Relaxed structures from a DFT study of Ru on Ge's site in GeO2 (P3121)

They can include metastable forms and reference structures, such as a clean host or a free molecule. Learned potentials proposed many of the starting structures, and made any amorphous part.

A periodic cell (53 Ge, 108 O and 1 Ru atoms, charge -2, atomic moments summing to 1.9 μB), relaxed in r2SCAN:
162
Lattice="7.4813 -4.3193 -11.3487 0 8.6387 -11.3487 7.4813 4.3193 11.3487" pbc="T T T"
O 8.045 5.921 -18.4
O 8.091 2.618 -17.61
Ge 6.459 2.369 -17.08
O 5.776 3.921 -16.546
O 6.212 1.338 -15.651
O 3.702 5.615 -15.626
O 8.701 5.636 -15.607
Ge 4.758 4.283 -15.156
Ge 7.224 0.001 -15.128
Ge 9.737 4.301 -15.098
O 8.649 2.994 -14.626
O 6.133 7.306 -14.602
O 11.137 7.335 -14.633
O 8.232 0.36 -13.72
O 5.689 4.683 -13.708
O 10.641 4.72 -13.633
Ge 8.867 1.926 -13.239
Ge 6.25 6.267 -13.17
Ge 11.304 6.289 -13.214
O 5.53 1.676 -12.743
O 7.935 6.033 -12.702
O 2.984 6.112 -12.592
O 8.038 2.603 -11.832
O 5.434 6.968 -11.781
O 10.463 7.007 -11.835
Ge 11.366 2.473 -11.37
Ge 6.367 2.361 -11.345
Ge 8.798 6.733 -11.337
Ge 13.819 6.763 -11.341
Ge 3.768 6.819 -11.154
O 8.224 -0.386 -10.868
O 5.738 3.931 -10.868
O 10.704 4.03 -10.872
O 8.181 8.309 -10.859
O 13.12 8.315 -10.886
O 3.424 8.419 -10.505
O 13.63 5.699 -9.951
O 8.694 -3.004 -9.895
O 6.184 1.302 -9.944
O 11.208 1.458 -9.946
O 8.643 5.674 -9.929
O 3.691 5.621 -9.847
Ge 7.241 -0.024 -9.457
Ge 9.7 4.348 -9.454
Ge 7.173 8.681 -9.455
Ge 12.158 8.661 -9.451
Ge 4.756 4.295 -9.445
O 1.25 7.022 -9.185
O 3.737 2.94 -8.967
O 8.674 3 -8.969
O 6.172 7.317 -8.981
O 6.192 -1.341 -8.938
O 11.126 7.329 -8.949
Ru 2.346 8.731 -8.916
O 8.235 0.368 -8.05
O 5.827 4.652 -8.089
O 8.217 9.03 -8.074
O 13.188 8.993 -8.057
O 10.7 4.708 -8.046
Ge 6.384 -2.421 -7.553
Ge 3.9 1.898 -7.554
Ge 8.873 1.935 -7.571
Ge 1.593 6.215 -7.63
Ge 6.357 6.252 -7.576
Ge 11.349 6.268 -7.55
O 2.904 7.717 -7.435
O 5.573 1.657 -7.064
O 10.551 1.724 -7.086
O 8.036 6.043 -7.074
O 13.013 6.002 -7.077
O 2.945 5.404 -6.73
O 10.559 -1.75 -6.256
O 5.543 -1.729 -6.161
O 8.053 2.607 -6.159
O 13.043 2.671 -6.172
O 5.484 6.918 -6.217
O 10.524 6.966 -6.151
O 3.091 2.513 -6.119
Ge 3.758 6.713 -5.813
Ge 8.932 -1.982 -5.684
Ge 3.867 -1.946 -5.666
Ge 1.395 2.397 -5.683
Ge 6.378 2.37 -5.66
Ge 11.376 2.407 -5.682
Ge 8.846 6.736 -5.671
O 3.279 -0.367 -5.161
O 8.222 -0.436 -5.189
O 0.763 3.944 -5.162
O 5.755 3.94 -5.189
O 10.724 3.969 -5.186
O 8.228 8.31 -5.192
O 3.392 8.273 -5.016
O 1.187 1.331 -4.282
O 6.201 1.294 -4.272
O 11.173 1.358 -4.275
O 8.669 5.666 -4.273
O 6.147 10.012 -4.327
O 3.79 5.789 -4.228
Ge 7.221 -0.056 -3.786
Ge 2.25 0.025 -3.777
Ge 12.2 0.004 -3.8
Ge 9.706 4.329 -3.789
Ge 4.729 4.393 -3.815
Ge 7.202 8.709 -3.807
O 3.709 3.034 -3.314
O 8.668 2.992 -3.307
O 13.654 3.003 -3.271
O 11.176 7.288 -3.307
O 6.205 7.351 -3.316
O 8.725 11.62 -3.326
O 3.223 0.417 -2.354
O 8.231 0.355 -2.391
O 13.219 0.376 -2.402
O 5.775 4.708 -2.408
O 10.705 4.689 -2.377
O 8.216 9.062 -2.397
Ge 8.838 1.932 -1.903
Ge 13.859 1.932 -1.876
Ge 3.872 1.993 -1.901
Ge 6.371 6.289 -1.921
Ge 11.341 6.256 -1.884
Ge 8.838 10.625 -1.871
O 0.56 1.699 -1.373
O 5.544 1.74 -1.406
O 10.511 1.699 -1.402
O 3.059 6.048 -1.395
O 8.04 6.062 -1.398
O 5.491 10.367 -1.376
O 7.95 11.416 -0.579
O 8.027 2.647 -0.508
O 13.006 2.624 -0.488
O 3.044 2.683 -0.509
O 5.55 7.014 -0.534
O 10.523 6.97 -0.492
Ge 11.331 2.398 -0.004
Ge 6.348 2.451 -0.004
Ge 8.841 6.772 0.005
Ge 1.407 2.34 0.057
O 5.743 4.029 0.475
O 10.704 3.974 0.469
O 8.212 8.341 0.477
O 6.171 1.4 1.404
O 11.128 1.371 1.422
O 8.678 5.696 1.401
Ge 9.704 4.348 1.878
Ge 4.732 4.41 1.89
Ge 7.254 8.744 1.926
O 8.66 3.018 2.364
O 3.623 3.179 2.376
O 6.183 7.394 2.356
O 10.735 4.662 3.277
O 5.786 4.768 3.26
O 8.228 8.96 3.353
Ge 3.734 1.801 3.547
Ge 8.816 1.968 3.78
Ge 6.394 6.338 3.75
O 5.455 1.698 4.146
O 10.486 1.716 4.291
O 8.052 6.036 4.264
O 7.94 2.644 5.145
Ge 6.234 2.38 5.558
O 5.68 3.962 6.12

A periodic cell (54 Ge and 108 O atoms), relaxed in r2SCAN:
162
Lattice="7.4813 -4.3193 -11.3487 0 8.6387 -11.3487 7.4813 4.3193 11.3487" pbc="T T T"
O 8.04 2.624 -17.512
Ge 6.366 2.388 -17.023
O 5.732 3.957 -16.536
O 6.176 1.333 -15.619
O 3.682 5.652 -15.619
O 8.669 5.652 -15.619
Ge 7.217 0 -15.132
Ge 4.723 4.32 -15.132
Ge 9.711 4.32 -15.132
O 8.67 2.988 -14.642
O 6.176 7.308 -14.642
O 11.164 7.308 -14.642
O 8.229 0.362 -13.73
O 5.736 4.682 -13.73
O 10.723 4.682 -13.73
Ge 8.86 1.93 -13.24
Ge 6.367 6.25 -13.24
Ge 11.354 6.25 -13.24
O 5.547 1.693 -12.751
O 3.053 6.012 -12.75
O 8.04 6.012 -12.751
O 8.04 2.624 -11.838
O 5.546 6.944 -11.838
O 10.534 6.944 -11.838
Ge 6.366 2.389 -11.349
Ge 3.872 6.708 -11.349
Ge 8.86 6.708 -11.349
O 8.226 -0.363 -10.862
O 5.732 3.956 -10.862
O 10.72 3.957 -10.862
O 3.239 8.276 -10.862
O 8.227 8.276 -10.861
O 13.214 8.276 -10.861
O 8.67 -2.986 -9.944
O 6.176 1.333 -9.945
O 11.163 1.333 -9.945
O 3.682 5.652 -9.945
O 8.669 5.652 -9.945
O 13.657 5.652 -9.944
Ge 7.217 0 -9.457
Ge 4.723 4.32 -9.458
Ge 9.711 4.32 -9.458
Ge 2.23 8.639 -9.457
Ge 7.217 8.639 -9.457
Ge 12.205 8.639 -9.457
O 6.176 -1.331 -8.968
O 3.682 2.989 -8.968
O 8.67 2.989 -8.968
O 1.188 7.308 -8.968
O 6.176 7.308 -8.968
O 11.164 7.308 -8.968
O 8.229 0.362 -8.055
O 5.736 4.682 -8.056
O 10.723 4.682 -8.056
O 3.242 9.001 -8.055
O 8.23 9.001 -8.055
O 13.217 9.001 -8.055
Ge 6.367 -2.389 -7.566
Ge 3.873 1.931 -7.566
Ge 8.86 1.931 -7.566
Ge 1.379 6.25 -7.566
Ge 6.367 6.25 -7.566
Ge 11.354 6.25 -7.566
O 8.04 -2.626 -7.076
O 5.547 1.693 -7.076
O 10.534 1.693 -7.076
O 3.053 6.012 -7.076
O 8.04 6.012 -7.076
O 13.028 6.012 -7.076
O 5.546 -1.695 -6.163
O 10.534 -1.695 -6.163
O 3.052 2.624 -6.163
O 8.04 2.624 -6.163
O 13.027 2.624 -6.163
O 5.546 6.944 -6.163
O 10.534 6.944 -6.163
Ge 3.872 -1.931 -5.674
Ge 8.86 -1.931 -5.674
Ge 1.379 2.389 -5.674
Ge 6.366 2.389 -5.674
Ge 11.354 2.389 -5.674
Ge 3.872 6.708 -5.674
Ge 8.86 6.708 -5.674
O 3.239 -0.363 -5.187
O 8.226 -0.363 -5.187
O 0.745 3.957 -5.187
O 5.732 3.957 -5.187
O 10.72 3.957 -5.187
O 3.239 8.276 -5.187
O 8.226 8.276 -5.187
O 1.188 1.333 -4.27
O 6.176 1.333 -4.27
O 11.163 1.333 -4.271
O 3.682 5.652 -4.27
O 8.669 5.652 -4.27
O 6.176 9.972 -4.27
Ge 2.23 0.001 -3.783
Ge 7.217 0 -3.783
Ge 12.205 0 -3.783
Ge 4.723 4.32 -3.783
Ge 9.711 4.32 -3.783
Ge 7.217 8.639 -3.783
O 3.682 2.988 -3.294
O 8.67 2.988 -3.294
O 13.657 2.988 -3.293
O 6.176 7.308 -3.294
O 11.164 7.308 -3.294
O 8.67 11.627 -3.294
O 3.242 0.362 -2.381
O 8.23 0.362 -2.381
O 13.217 0.362 -2.381
O 5.736 4.682 -2.381
O 10.723 4.682 -2.381
O 8.23 9.001 -2.381
Ge 3.873 1.93 -1.891
Ge 8.861 1.931 -1.892
Ge 13.848 1.931 -1.891
Ge 6.367 6.25 -1.891
Ge 11.354 6.25 -1.892
Ge 8.861 10.569 -1.891
O 0.559 1.693 -1.402
O 5.547 1.693 -1.402
O 10.534 1.693 -1.402
O 3.053 6.012 -1.402
O 8.04 6.012 -1.402
O 5.547 10.331 -1.402
O 3.052 2.624 -0.489
O 8.04 2.624 -0.489
O 13.027 2.624 -0.489
O 5.546 6.944 -0.489
O 10.534 6.944 -0.489
O 8.04 11.263 -0.489
Ge 1.378 2.389 0
Ge 6.366 2.389 0
Ge 11.354 2.389 0
Ge 3.872 6.708 0
Ge 8.86 6.708 0
Ge 6.366 11.027 0
O 5.733 3.957 0.487
O 10.72 3.957 0.487
O 8.226 8.276 0.487
O 6.176 1.333 1.404
O 11.163 1.333 1.404
O 8.67 5.652 1.404
Ge 4.723 4.32 1.891
Ge 9.711 4.32 1.891
Ge 7.217 8.639 1.891
O 3.682 2.988 2.381
O 8.67 2.988 2.381
O 6.176 7.308 2.381
O 5.736 4.682 3.293
O 10.724 4.682 3.293
O 8.23 9.001 3.293
Ge 3.873 1.931 3.783
Ge 8.86 1.931 3.783
Ge 6.367 6.25 3.783
O 5.546 1.693 4.273
O 10.534 1.693 4.273
O 8.04 6.012 4.272
O 8.04 2.624 5.185
Ge 6.366 2.389 5.675
O 5.733 3.957 6.162

A periodic cell (53 Ge, 108 O and 1 Ru atoms, charge -2, atomic moments summing to 1.9 μB), relaxed in r2SCAN:
162
Lattice="7.4813 -4.3193 -11.3487 0 8.6387 -11.3487 7.4813 4.3193 11.3487" pbc="T T T"
O 7.969 5.873 -18.22
O 8.054 2.558 -17.535
Ge 6.387 2.338 -17.04
O 5.798 3.901 -16.492
O 6.173 1.254 -15.656
O 3.703 5.633 -15.696
O 8.76 5.769 -15.509
Ge 4.728 4.317 -15.157
Ge 7.247 -0.032 -15.117
Ge 9.716 4.351 -15.137
O 8.672 3.016 -14.658
O 6.141 7.322 -14.624
O 11.182 7.358 -14.604
O 8.247 0.395 -13.729
O 5.68 4.701 -13.721
O 10.74 4.681 -13.734
Ge 8.882 1.956 -13.258
Ge 6.282 6.271 -13.203
Ge 11.335 6.26 -13.234
O 5.563 1.698 -12.769
O 3.009 6.015 -12.7
O 7.958 5.995 -12.726
O 8.061 2.644 -11.854
O 10.471 6.929 -11.845
O 5.472 6.965 -11.806
Ge 6.394 2.372 -11.356
Ge 8.807 6.673 -11.339
Ge 13.807 6.668 -11.325
Ge 3.776 6.791 -11.281
O 5.759 3.939 -10.873
O 8.182 8.244 -10.852
O 13.059 8.188 -10.866
O 3.128 8.343 -10.895
O 8.293 -0.454 -10.799
O 10.725 3.974 -10.849
O 6.22 1.308 -9.972
O 11.199 1.365 -9.955
O 13.628 5.572 -9.956
O 3.676 5.625 -9.946
O 8.63 5.604 -9.942
Ru 1.62 8.918 -9.725
Ge 7.216 -0.067 -9.47
Ge 4.729 4.311 -9.488
Ge 7.144 8.624 -9.476
Ge 9.698 4.295 -9.446
Ge 12.072 8.569 -9.449
O 7.481 -3.381 -9.246
O 1.191 7.024 -9.123
O 8.678 2.942 -8.978
O 3.708 2.954 -9.008
O 11.039 7.205 -9.002
O 6.121 7.283 -8.98
O 6.042 -1.226 -8.883
O 2.865 9.094 -8.216
O 5.737 4.66 -8.072
O 8.126 9.003 -8.062
O 8.222 0.321 -8.046
O 10.684 4.645 -8.022
O 12.849 8.954 -7.925
Ge 6.453 -2.579 -7.772
Ge 3.889 1.901 -7.604
Ge 8.859 1.881 -7.572
Ge 1.396 6.209 -7.626
Ge 6.329 6.238 -7.57
Ge 11.311 6.226 -7.555
O 5.559 1.687 -7.094
O 10.538 1.681 -7.07
O 8.007 6.028 -7.074
O 12.988 5.996 -7.08
O 3.054 5.948 -7.048
O 5.579 -1.818 -6.315
O 10.444 -1.613 -6.242
O 3.073 2.609 -6.207
O 8.048 2.61 -6.178
O 13.031 2.628 -6.161
O 5.523 6.947 -6.168
O 10.501 6.934 -6.153
Ge 3.938 -1.981 -5.79
Ge 1.413 2.366 -5.68
Ge 6.37 2.389 -5.694
Ge 11.356 2.385 -5.673
Ge 3.842 6.71 -5.682
Ge 8.824 6.718 -5.669
Ge 8.811 -1.889 -5.637
O 3.282 -0.42 -5.247
O 8.199 -0.31 -5.154
O 0.794 3.924 -5.156
O 5.782 3.986 -5.225
O 10.713 3.955 -5.194
O 3.221 8.29 -5.207
O 8.202 8.289 -5.181
O 1.261 1.301 -4.283
O 6.158 1.365 -4.269
O 8.652 5.647 -4.273
O 3.707 5.673 -4.255
O 6.101 9.972 -4.307
O 11.189 1.369 -4.238
Ge 2.316 -0.033 -3.823
Ge 7.175 0.02 -3.759
Ge 4.759 4.331 -3.823
Ge 9.709 4.322 -3.79
Ge 7.181 8.686 -3.792
Ge 12.24 0.045 -3.733
O 3.758 2.954 -3.411
O 8.664 2.995 -3.293
O 6.172 7.328 -3.302
O 11.164 7.303 -3.308
O 8.715 11.63 -3.316
O 13.742 2.941 -3.225
O 3.328 0.372 -2.434
O 8.2 0.373 -2.362
O 13.288 0.374 -2.355
O 5.758 4.698 -2.408
O 10.723 4.69 -2.392
O 8.175 9.057 -2.382
Ge 8.862 1.933 -1.893
Ge 3.889 1.971 -1.939
Ge 6.375 6.269 -1.906
Ge 11.369 6.255 -1.904
Ge 8.844 10.613 -1.881
Ge 13.992 1.909 -1.795
O 5.578 1.734 -1.452
O 10.544 1.693 -1.441
O 8.048 6.039 -1.411
O 3.081 6.072 -1.429
O 5.515 10.296 -1.388
O 0.665 1.68 -1.262
O 3.096 2.847 -0.655
O 8.053 2.618 -0.48
O 13.043 2.596 -0.46
O 10.547 6.933 -0.497
O 5.563 6.961 -0.499
O 7.962 11.341 -0.526
Ge 11.367 2.349 -0.017
Ge 6.362 2.4 -0.023
Ge 3.889 6.737 -0.008
Ge 8.873 6.711 0.001
Ge 1.622 2.273 0.227
O 10.713 3.914 0.468
O 5.795 3.982 0.501
O 8.255 8.275 0.51
O 6.131 1.329 1.364
O 11.069 1.274 1.35
O 8.683 5.633 1.384
Ge 4.745 4.338 1.879
Ge 9.706 4.283 1.869
Ge 7.253 8.627 1.929
O 3.657 3.043 2.314
O 8.624 2.989 2.365
O 6.199 7.275 2.37
O 5.736 4.678 3.302
O 10.707 4.661 3.274
O 8.205 8.899 3.385
Ge 3.669 1.91 3.678
Ge 8.765 1.931 3.777
Ge 6.378 6.242 3.79
O 5.339 1.635 4.244
O 10.414 1.653 4.272
O 8.042 5.978 4.291
O 7.871 2.622 5.126
Ge 6.196 2.369 5.602
O 5.665 3.956 6.153

A periodic cell (23 Ge, 48 O and 1 Ru atoms, charge -3, atomic moments summing to 2.8 μB), relaxed in r2SCAN:
72
Lattice="-4.9875 -8.6387 0 -9.9751 0 0 0 0 -11.3487" pbc="T T T"
Ge -13.582 -6.287 -11.27
Ge -6.143 -1.76 -11.259
O -4.269 -4.673 -10.923
O -9.255 -4.612 -10.872
O -1.787 -0.315 -10.934
O -6.586 -0.186 -10.766
O -8.752 -7.235 -9.957
O -11.283 -2.928 -9.969
O -13.826 -7.268 -9.872
O -6.292 -2.973 -9.946
Ge -7.748 -8.606 -9.503
Ge -5.238 -4.293 -9.503
Ge -10.207 -4.22 -9.395
O -8.855 -1.573 -9.101
O -6.277 -5.619 -8.97
O -11.343 -5.471 -8.972
O -3.774 -1.31 -9.004
Ru -12.669 -8.506 -8.858
O -6.722 -8.261 -8.113
O -4.191 -3.94 -8.122
O -9.16 -4.038 -8.016
Ge -11.308 -6.82 -7.764
Ge -6.12 -6.692 -7.578
Ge -8.349 -2.446 -7.646
Ge -3.597 -2.369 -7.59
O -6.926 -1.085 -7.536
O -9.576 -6.973 -7.18
O -1.924 -2.612 -7.109
O -4.481 -6.948 -7.011
O -7.064 -3.288 -6.652
O -7.019 -6.155 -6.173
O -11.92 -5.97 -6.223
O -9.328 -1.723 -6.244
O -4.466 -1.726 -6.217
Ge -6.226 -1.885 -5.9
Ge -8.737 -6.309 -5.801
Ge -10.975 -1.946 -5.757
Ge -13.557 -6.21 -5.671
O -9.247 -4.744 -5.178
O -4.278 -4.657 -5.22
O -1.69 -0.398 -5.227
O -6.617 -0.304 -5.114
O -8.818 -7.36 -4.362
O -13.741 -7.273 -4.258
O -11.23 -2.975 -4.323
O -6.163 -2.736 -4.235
Ge -7.707 -8.624 -3.855
Ge -12.687 -8.619 -3.798
Ge -10.228 -4.321 -3.795
Ge -5.268 -4.166 -3.838
O -11.277 -5.635 -3.269
O -6.286 -5.518 -3.303
O -8.748 -1.32 -3.335
O -3.726 -1.293 -3.267
O -6.699 -8.164 -2.474
O -9.205 -3.92 -2.402
O -4.188 -3.928 -2.445
O -11.767 -8.244 -2.329
Ge -6.076 -6.608 -1.931
Ge -3.608 -2.37 -1.869
Ge -8.561 -2.349 -1.908
Ge -11.122 -6.686 -1.848
O -9.428 -6.883 -1.404
O -4.435 -6.898 -1.385
O -1.925 -2.595 -1.396
O -6.928 -2.569 -1.321
O -9.447 -1.575 -0.602
O -6.944 -5.956 -0.531
O -11.945 -5.934 -0.497
O -4.439 -1.715 -0.478
Ge -8.612 -6.168 -0.006
Ge -1.086 -1.882 -0.005

A periodic cell (23 Ge, 48 O and 1 Ru atoms, charge -1, atomic moments summing to 0.9 μB), relaxed in r2SCAN:
72
Lattice="-4.9875 -8.6387 0 -9.9751 0 0 0 0 -11.3487" pbc="T T T"
Ge -6.178 -2.001 -11.293
Ge -1.128 -1.892 -11.321
Ge -13.233 -6.396 -11.099
O -6.87 -0.393 -11.005
O -1.995 -0.416 -10.91
O -9.131 -4.641 -10.841
O -4.025 -4.801 -10.73
O -8.854 -7.274 -9.943
O -6.173 -3.085 -9.917
O -11.163 -2.906 -9.883
Ru -13.079 -8.421 -9.698
O -4.788 -8.162 -9.714
Ge -5.122 -4.399 -9.432
Ge -10.138 -4.27 -9.433
Ge -2.879 -0.006 -9.441
O -8.379 -1.704 -9.096
O -11.272 -5.563 -9.02
O -6.244 -5.677 -8.949
O -3.901 -1.34 -8.912
O -12.072 -8.113 -8.121
O -6.918 -8.274 -7.994
O -4.198 -3.988 -7.97
O -9.217 -4.054 -7.945
Ge -6.175 -6.738 -7.551
Ge -11.227 -6.631 -7.619
Ge -8.471 -2.476 -7.561
Ge -3.624 -2.39 -7.511
O -1.928 -2.558 -7.08
O -9.598 -7.014 -7.039
O -4.521 -6.965 -6.998
O -6.87 -2.804 -6.883
O -7.033 -6.027 -6.188
O -12.014 -5.909 -6.208
O -9.371 -1.669 -6.24
O -4.406 -1.706 -6.082
Ge -8.696 -6.289 -5.694
Ge -11.032 -1.872 -5.707
Ge -3.677 -6.216 -5.642
Ge -6.074 -1.957 -5.571
O -9.226 -4.684 -5.196
O -6.726 -0.361 -5.197
O -4.317 -4.661 -5.131
O -1.66 -0.311 -5.15
O -8.757 -7.323 -4.263
O -11.254 -2.936 -4.306
O -13.74 -7.273 -4.229
O -6.249 -2.92 -4.098
Ge -12.677 -8.599 -3.767
Ge -10.247 -4.289 -3.816
Ge -7.637 -8.578 -3.724
Ge -5.246 -4.304 -3.667
O -11.219 -5.686 -3.394
O -8.717 -1.31 -3.295
O -6.205 -5.676 -3.153
O -3.709 -1.261 -3.229
O -11.613 -8.249 -2.408
O -9.29 -3.912 -2.381
O -6.593 -8.251 -2.338
O -4.193 -3.915 -2.319
Ge -10.994 -6.663 -1.931
Ge -8.623 -2.364 -1.88
Ge -3.611 -2.332 -1.83
Ge -5.907 -6.724 -1.738
O -9.304 -6.897 -1.452
O -7.001 -2.744 -1.324
O -1.947 -2.63 -1.346
O -4.257 -6.941 -1.225
O -11.748 -5.831 -0.598
O -4.521 -1.671 -0.473
O -9.466 -1.579 -0.537
O -6.841 -6.053 -0.388
Ge -8.544 -6.229 -0.001

A periodic cell (53 Ge, 108 O and 1 Ru atoms), relaxed in r2SCAN:
162
Lattice="7.4813 -4.3193 -11.3487 0 8.6387 -11.3487 7.4813 4.3193 11.3487" pbc="T T T"
O 8.004 2.495 -17.392
Ge 6.305 2.343 -16.965
O 5.712 3.935 -16.52
O 6.115 1.279 -15.571
O 3.677 5.654 -15.63
O 8.674 5.654 -15.604
Ge 7.204 -0.03 -15.116
Ge 4.706 4.324 -15.121
Ge 9.713 4.315 -15.123
O 6.206 7.294 -14.676
O 8.666 2.993 -14.625
O 11.18 7.308 -14.64
O 8.225 0.351 -13.728
O 5.753 4.674 -13.741
O 10.75 4.677 -13.739
Ge 6.43 6.231 -13.286
Ge 8.856 1.916 -13.239
Ge 11.377 6.246 -13.244
O 3.071 5.929 -12.824
O 8.092 5.997 -12.768
O 5.541 1.682 -12.745
O 5.599 6.925 -11.886
O 8.04 2.602 -11.83
O 10.562 6.934 -11.835
Ge 3.917 6.668 -11.465
Ge 8.887 6.701 -11.353
Ge 6.366 2.365 -11.342
O 3.159 8.233 -11.072
O 5.723 3.938 -10.868
O 10.72 3.944 -10.868
O 8.245 8.268 -10.873
O 8.264 -0.456 -10.843
O 13.243 8.261 -10.85
O 6.199 1.293 -9.952
O 11.152 1.321 -9.957
O 8.675 5.644 -9.954
O 3.708 5.708 -9.985
O 8.703 -3.098 -9.879
O 13.646 5.623 -9.946
Ge 7.244 -0.045 -9.471
Ge 4.708 4.334 -9.478
Ge 9.71 4.306 -9.464
Ge 7.232 8.638 -9.473
Ge 12.22 8.632 -9.454
Ru 2.391 8.392 -9.385
O 6.186 -1.359 -8.965
O 3.664 3.006 -8.984
O 8.666 2.979 -8.973
O 6.189 7.301 -8.996
O 11.173 7.298 -8.978
O 0.913 7.434 -8.763
O 8.229 0.349 -8.055
O 5.709 4.691 -8.07
O 10.716 4.676 -8.061
O 8.229 8.999 -8.061
O 3.471 8.949 -8.012
O 13.188 8.993 -8.025
Ge 6.387 -2.411 -7.563
Ge 3.857 1.942 -7.582
Ge 8.854 1.919 -7.572
Ge 11.343 6.245 -7.572
Ge 6.353 6.254 -7.583
Ge 1.259 6.194 -7.517
O 8.056 -2.64 -7.055
O 5.53 1.703 -7.093
O 10.527 1.686 -7.075
O 8.02 6.009 -7.082
O 13.009 5.997 -7.055
O 2.984 6.067 -7.146
O 5.558 -1.701 -6.168
O 3.026 2.629 -6.182
O 8.032 2.622 -6.174
O 13.019 2.614 -6.166
O 5.502 6.941 -6.199
O 10.518 6.939 -6.172
O 10.541 -1.69 -6.141
Ge 3.882 -1.935 -5.691
Ge 8.862 -1.929 -5.66
Ge 1.358 2.368 -5.68
Ge 6.356 2.388 -5.691
Ge 11.346 2.378 -5.672
Ge 3.825 6.702 -5.721
Ge 8.846 6.699 -5.682
O 3.234 -0.373 -5.204
O 8.244 -0.352 -5.191
O 0.719 3.932 -5.184
O 10.714 3.949 -5.191
O 5.718 3.954 -5.207
O 3.207 8.267 -5.201
O 8.206 8.266 -5.2
O 1.182 1.31 -4.277
O 6.171 1.332 -4.286
O 11.166 1.328 -4.263
O 3.645 5.632 -4.326
O 8.661 5.644 -4.278
O 6.177 9.976 -4.271
Ge 2.231 -0.018 -3.794
Ge 7.225 0.013 -3.797
Ge 12.22 0.009 -3.764
Ge 4.697 4.316 -3.811
Ge 9.705 4.314 -3.788
Ge 7.202 8.629 -3.793
O 13.676 2.941 -3.268
O 3.671 2.979 -3.308
O 8.666 2.981 -3.298
O 6.16 7.296 -3.312
O 11.153 7.307 -3.286
O 8.665 11.618 -3.281
O 3.271 0.346 -2.417
O 13.228 0.344 -2.355
O 8.229 0.362 -2.386
O 5.709 4.68 -2.408
O 10.716 4.676 -2.386
O 8.216 8.976 -2.391
Ge 3.874 1.92 -1.904
Ge 8.865 1.928 -1.892
Ge 13.89 1.9 -1.854
Ge 6.353 6.239 -1.91
Ge 11.353 6.24 -1.892
Ge 8.863 10.536 -1.901
O 0.591 1.639 -1.366
O 5.556 1.683 -1.427
O 10.537 1.688 -1.406
O 3.054 6.004 -1.417
O 8.026 5.99 -1.42
O 5.571 10.331 -1.404
O 3.079 2.591 -0.485
O 8.04 2.621 -0.492
O 13.042 2.609 -0.476
O 5.543 6.931 -0.5
O 10.522 6.929 -0.493
O 8.08 11.183 -0.451
Ge 6.362 2.378 -0.018
Ge 11.366 2.375 -0.005
Ge 3.868 6.696 -0.01
Ge 8.848 6.679 -0.017
Ge 6.385 11.01 0.009
Ge 1.431 2.269 0.074
O 5.724 3.942 0.478
O 10.723 3.942 0.481
O 8.209 8.244 0.477
O 6.173 1.316 1.383
O 11.171 1.314 1.393
O 8.66 5.631 1.392
Ge 4.709 4.306 1.876
Ge 9.71 4.306 1.881
Ge 7.184 8.588 1.871
O 3.661 2.982 2.38
O 8.669 2.977 2.377
O 6.14 7.262 2.364
O 5.71 4.658 3.29
O 10.717 4.689 3.279
O 8.195 8.934 3.282
Ge 8.866 1.926 3.783
Ge 3.906 1.974 3.807
Ge 6.345 6.224 3.781
O 10.541 1.687 4.259
O 5.586 1.755 4.275
O 8.02 5.989 4.267
O 8.07 2.628 5.197
Ge 6.396 2.414 5.693
O 5.754 3.977 6.181
